Relaxed structures: LaCuO2

In LaCuO2, one La atom in 8 was replaced by Cd or Ta. All runs used one cell of 32 atoms, in which the atoms and the lattice relaxed.

Cd substituting for La in LaCuO2 (R-3m), 1 in 8, spin-polarized, relaxed in r2SCAN:
{"group": "R-3m", "cell": {"a": 7.628, "c": 33.894}, "sites": [["Cd", "3a", 0, 0, 0], ["Cu", "6c", 0, 0, 0.25], ["Cu", "18h", 0.0061, 0.503, 0.7495], ["La", "3b", 0, 0, 0.5], ["La", "9d", 0, 0.5, 0.5], ["La", "9e", 0, 0.5, 0], ["O", "6c", 0, 0, 0.1969], ["O", "6c", 0, 0, 0.3028], ["O", "18h", 0, 0.5, 0.8026], ["O", "18h", 0.0051, 0.5025, 0.6973]]}

Cd substituting for La in LaCuO2 (R-3m), 1 in 8, spin-polarized, relaxed in PBEsol:
{"group": "R-3m", "cell": {"a": 7.577, "c": 33.637}, "sites": [["Cd", "3a", 0, 0, 0], ["Cu", "6c", 0, 0, 0.2499], ["Cu", "18h", 0.0041, 0.502, 0.7497], ["La", "3b", 0, 0, 0.5], ["La", "9d", 0, 0.5, 0.5], ["La", "9e", 0, 0.5, 0], ["O", "6c", 0, 0, 0.1967], ["O", "6c", 0, 0, 0.303], ["O", "18h", 0.0001, 0.5001, 0.8029], ["O", "18h", 0.0036, 0.5018, 0.6971]]}

Cd substituting for La in LaCuO2 (R-3m), 1 in 8, spin-polarized, relaxed in r2SCAN+D3(BJ)-ATM:
{"group": "R-3m", "cell": {"a": 7.604, "c": 33.847}, "sites": [["Cd", "3a", 0, 0, 0], ["Cu", "6c", 0, 0, 0.25], ["Cu", "18h", 0.0066, 0.5033, 0.7495], ["La", "3b", 0, 0, 0.5], ["La", "9d", 0, 0.5, 0.5], ["La", "9e", 0, 0.5, 0], ["O", "6c", 0, 0, 0.197], ["O", "6c", 0, 0, 0.3028], ["O", "18h", 0, 0.5, 0.8025], ["O", "18h", 0.0056, 0.5028, 0.6972]]}

Cd substituting for La in LaCuO2 (R-3m), 1 in 8, spin-polarized, relaxed in HSE06:
{"group": "R-3m", "cell": {"a": 7.584, "c": 34.32}, "sites": [["Cd", "3a", 0, 0, 0], ["Cu", "6c", 0, 0, 0.2499], ["Cu", "18h", 0.0029, 0.5014, 0.7497], ["La", "3b", 0, 0, 0.5], ["La", "9d", 0, 0.5, 0.5], ["La", "9e", 0, 0.5, 0], ["O", "6c", 0, 0, 0.197], ["O", "6c", 0, 0, 0.3024], ["O", "18h", 0.0002, 0.5001, 0.1975], ["O", "18h", 0.003, 0.5015, 0.6977]]}

Ta substituting for La in LaCuO2 (R-3m), 1 in 8, relaxed in r2SCAN:
{"group": "R-3m", "cell": {"a": 7.6, "c": 33.214}, "sites": [["Cu", "6c", 0, 0, 0.2522], ["Cu", "18h", 0.0236, 0.5118, 0.748], ["La", "3b", 0, 0, 0.5], ["La", "9d", 0, 0.5, 0.5], ["La", "9e", 0, 0.5, 0], ["O", "6c", 0, 0, 0.1983], ["O", "6c", 0, 0, 0.3068], ["O", "18h", 0.0007, 0.5003, 0.8019], ["O", "18h", 0.052, 0.526, 0.6938], ["Ta", "3a", 0, 0, 0]]}

Ta substituting for La in LaCuO2 (R-3m), 1 in 8, relaxed in PBEsol:
{"group": "R-3m", "cell": {"a": 7.55, "c": 32.925}, "sites": [["Cu", "6c", 0, 0, 0.2521], ["Cu", "18h", 0.0244, 0.5122, 0.748], ["La", "3b", 0, 0, 0.5], ["La", "9d", 0, 0.5, 0.5], ["La", "9e", 0, 0.5, 0], ["O", "6c", 0, 0, 0.198], ["O", "6c", 0, 0, 0.3071], ["O", "18h", 0.0005, 0.5003, 0.8022], ["O", "18h", 0.0497, 0.5248, 0.6936], ["Ta", "3a", 0, 0, 0]]}

Ta substituting for La in LaCuO2 (R-3m), 1 in 8, relaxed in r2SCAN+D3(BJ)-ATM:
{"group": "R-3m", "cell": {"a": 7.579, "c": 33.159}, "sites": [["Cu", "6c", 0, 0, 0.2522], ["Cu", "18h", 0.0226, 0.5113, 0.748], ["La", "3b", 0, 0, 0.5], ["La", "9d", 0, 0.5, 0.5], ["La", "9e", 0, 0.5, 0], ["O", "6c", 0, 0, 0.1983], ["O", "6c", 0, 0, 0.3068], ["O", "18h", 0.0005, 0.5003, 0.8019], ["O", "18h", 0.0519, 0.5259, 0.6938], ["Ta", "3a", 0, 0, 0]]}
